Relaxed structures: ScGaAl2N4

In ScGaAl2N4, one Al atom in 8 (site 1 of 2) was replaced by Mg, Si or Zn. All runs used one cell of 32 atoms, in which the atoms and the lattice relaxed.

ScGaAl2N4 (P3m1), relaxed in PBEsol (Quantum ESPRESSO):
{"group": "P3m1", "cell": {"a": 3.216, "c": 10.361}, "sites": [["Al", "1a", 0, 0, 0.2534], ["Al", "1b", "1/3", "2/3", 0.4888], ["Ga", "1b", "1/3", "2/3", 0.0098], ["N", "1a", 0, 0, 0.0691], ["N", "1a", 0, 0, 0.5429], ["N", "1b", "1/3", "2/3", 0.3053], ["N", "1b", "1/3", "2/3", 0.8216], ["Sc", "1a", 0, 0, 0.7491]]}

Mg substituting for Al (site 1 of 2) in ScGaAl2N4 (P3m1), 1 in 8, spin-polarized, relaxed in PBEsol (Quantum ESPRESSO):
{"group": "P3m1", "cell": {"a": 6.482, "c": 10.335}, "sites": [["Al", "1c", "2/3", "1/3", 0.745], ["Al", "3d", 0.0024, 0.5012, 0.5103], ["Al", "3d", 0.1681, 0.3363, 0.747], ["Ga", "1a", 0, 0, 0.9909], ["Ga", "3d", 0.5008, 0.0016, 0.9904], ["Mg", "1a", 0, 0, 0.5054], ["N", "1a", 0, 0, 0.1802], ["N", "1a", 0, 0, 0.7076], ["N", "1c", "2/3", "1/3", 0.459], ["N", "1c", "2/3", "1/3", 0.9301], ["N", "3d", 0.0003, 0.5002, 0.6956], ["N", "3d", 0.167, 0.334, 0.9324], ["N", "3d", 0.1768, 0.3536, 0.4532], ["N", "3d", 0.5009, 0.0018, 0.178], ["Sc", "1c", "2/3", "1/3", 0.2516], ["Sc", "3d", 0.1677, 0.3354, 0.2498]]}

Si substituting for Al (site 1 of 2) in ScGaAl2N4 (P3m1), 1 in 8, spin-polarized, relaxed in PBEsol (Quantum ESPRESSO):
{"group": "P3m1", "cell": {"a": 6.39, "c": 10.456}, "sites": [["Al", "1c", "2/3", "1/3", 0.7475], ["Al", "3d", 0.1678, 0.3357, 0.747], ["Al", "3d", 0.502, 0.0039, 0.5121], ["Ga", "1a", 0, 0, 0.9941], ["Ga", "3d", 0.5002, 0.0003, 0.9892], ["N", "1a", 0, 0, 0.1795], ["N", "1a", 0, 0, 0.6882], ["N", "1c", "2/3", "1/3", 0.4554], ["N", "1c", "2/3", "1/3", 0.9277], ["N", "3d", 0.1555, 0.3111, 0.4663], ["N", "3d", 0.1657, 0.3314, 0.9279], ["N", "3d", 0.5001, 0.0002, 0.6932], ["N", "3d", 0.5003, 0.0006, 0.1736], ["Sc", "1c", "2/3", "1/3", 0.2468], ["Sc", "3d", 0.1693, 0.3386, 0.252], ["Si", "1a", 0, 0, 0.5171]]}

Zn substituting for Al (site 1 of 2) in ScGaAl2N4 (P3m1), 1 in 8, spin-polarized, relaxed in PBEsol (Quantum ESPRESSO):
{"group": "P3m1", "cell": {"a": 6.471, "c": 10.299}, "sites": [["Al", "1c", "2/3", "1/3", 0.7462], ["Al", "3d", 0, 0.5, 0.5108], ["Al", "3d", 0.1681, 0.3362, 0.745], ["Ga", "1a", 0, 0, 0.9907], ["Ga", "3d", 0.5002, 0.0003, 0.9902], ["N", "1a", 0, 0, 0.1799], ["N", "1a", 0, 0, 0.7024], ["N", "1c", "2/3", "1/3", 0.4576], ["N", "1c", "2/3", "1/3", 0.9315], ["N", "3d", 0.0003, 0.5002, 0.1788], ["N", "3d", 0.1666, 0.3332, 0.9309], ["N", "3d", 0.1747, 0.3494, 0.4569], ["N", "3d", 0.5003, 0.0006, 0.6956], ["Sc", "1c", "2/3", "1/3", 0.25], ["Sc", "3d", 0.1669, 0.3339, 0.252], ["Zn", "1a", 0, 0, 0.5014]]}
